Computed properties of LuPd3Au (P-1)

LuPd3Au was modelled from LuAg4 (I4/m) by replacing Ag by Pd, then replacing 25% of the Pd by Au in an ordered pattern, then rearranging the Au and Pd atoms into a pattern of space group P-1.

How was it computed?
The geometry is from r2SCAN (our DFT code, 500 eV cutoff) under symmetry constraints. Single-point runs followed with the hybrid HSE06 (our DFT code). Values from PBEsol (our DFT code) follow a separate relaxation.

Computing times, on virtual CPUs of a shared AMD EPYC server
Method | k-points | One run
r2SCAN (our DFT code) | 7×8×5 | 2.7 min on 4 CPUs
r2SCAN (GPAW) | 7×8×5 | not given
PBEsol (our DFT code) | 7×8×5 | 2 min on 2 CPUs
r2SCAN+D3(BJ) (our DFT code) | 7×8×5 | 1.7 min on 2 CPUs
r2SCAN-L (VASP) | 7×8×5 | not given
HSE06 (our DFT code) | 7×8×5 | 5.5 min on 12 CPUs
One run is the wall time to compute the 10-atom cell from scratch, at fixed geometry with those k-points, plus any analysis of its bands, orbitals and charges, which differs between methods.

HSE06 tends to make a metal's bands too wide and its moments too large, so a GGA is often nearer to measurement. The density of states is a broadened average over interpolated bands, and can be 20% or more from the value at the Fermi level itself. The k-mesh alone can make changes of about 3% in the density of states, so its trend here is hardly resolved.

Where are the atoms?
The crystal is triclinic (P-1). Its primitive cell in POSCAR format:
LuPd3Au
1.0
-3.1999 3.1891 2.0658
3.1798 3.2953 2.0488
-3.1782 3.1902 -6.1648
Au Pd Lu
2 6 2
Direct
0.6954 0.607 0.1031
0.3159 0.3986 0.9025
0.1973 0.6039 0.6009
0.814 0.4017 0.4047
0.1038 0.7958 0.3036
0.6088 0.7928 0.7967
0.9075 0.2098 0.702
0.4025 0.2129 0.2089
0.0056 0.0028 0.0028
0.5056 0.0028 0.5028

What does the calculation predict?
Method | Formation energy (eV/atom) | Volume per atom (Å³) | Density of states within 0.4 eV of E_F (states/eV per atom)
r2SCAN | −0.681 | 17.03 | 0.49
HSE06 | n/a | n/a | 0.38
PBEsol | −0.636 | 16.60 | 0.55

It has no band gap in r2SCAN. It has none in HSE06 either.

What is known of its stability?
At 0 K, the machine-learned potential PET-OMAD-S finds no imaginary vibration in a supercell of 80 atoms. In r2SCAN another ordering, of space group P1, lies 13 meV/atom lower.